Computed properties of YIn2AlN4 (I-4m2)

YIn2AlN4 was derived from YSc2AlN4 (I-4m2; itself made from YSc3N4 by substitution) by replacing Sc by In.

The geometry is from PBE (VASP, 520 eV cutoff) under symmetry constraints. Values from the machine-learned potential PET-MAD-S 1.6 follow a separate relaxation.

Computing times, on virtual CPUs of a shared server
Method | k-points | One run
PBE (VASP) | 8×8×8 | 2.8 min on 1 CPU
PET-MAD-S 1.6 | n/a | under 1 s on 1 CPU
One run is the wall time to compute the 8-atom cell from scratch, at fixed geometry with those k-points, plus any analysis of its bands, orbitals and charges, which differs between methods.

A machine-learned potential finds that this structure, once disturbed, distorts and gains at least 194 meV per atom.

The crystal is tetragonal (I-4m2). Its primitive cell in fractional coordinates:
a, b, c = 5.649, 5.649, 5.649 Å; α, β, γ = 131.02°, 131.02°, 71.77°
N 0.0299 0.5299 0.5
N 0.256 0.256 0
N 0.4701 0.9701 0.5
N 0.744 0.744 0
Al 0.25 0.75 0.5
In 0.5 0.5 0
In 0.75 0.25 0.5
Y 0 0 0

Y has 6 N at 2.34 to 2.36 Å; Al has 6 N at 2.01 to 2.34 Å; In has 6 N at 2.23 to 2.56 Å.

Formation energy (eV/atom): PBE gives −0.422, PET-MAD-S 1.6 gives −0.667
Volume per atom (Å³): PBE gives 12.54, PET-MAD-S 1.6 gives 12.19

It has no band gap in PBE.

At 0 K, PET-MAD-S 1.6 finds it unstable, with imaginary vibration at the zone centre (down to 254i cm⁻¹).